Relaxed structures: AgCuNiSn

Films of AgCuNiSn with (100) faces were cut to different thicknesses. Each has the bulk's composition, and bare surfaces. Indices refer to the conventional cell of the ordered crystal (Pmn21). The in-plane lattice was held at the bulk's, and all atoms relaxed.

The (100) surface of AgCuNiSn (Pmn21), 4.5 Å film, relaxed in PBE (VASP):
8
Lattice="4.6416 0 0 0 5.9901 0 0 0 15.2299" pbc="T T F"
Ag 3.267 0.04 6.206
Sn 3.306 2.945 6.369
Cu 0.995 4.359 6.681
Ni 0.983 1.642 6.842
Ni 3.659 4.637 8.388
Cu 3.647 1.364 8.549
Sn 1.335 5.94 8.861
Ag 1.374 3.035 9.023

The (100) surface of AgCuNiSn (Pmn21), 6.7 Å film, relaxed in PBE (VASP):
12
Lattice="4.6416 0 0 0 5.9901 0 0 0 17.4598" pbc="T T F"
Sn 3.227 2.941 6.303
Cu 0.862 4.416 6.537
Ag 3.258 5.977 6.473
Ni 0.88 1.56 6.664
Cu 3.804 1.672 8.73
Ag 1.477 3.052 8.73
Ni 3.774 4.425 8.73
Sn 1.332 5.986 8.73
Ni 0.88 1.56 10.796
Cu 0.862 4.416 10.923
Ag 3.258 5.977 10.986
Sn 3.227 2.941 11.157
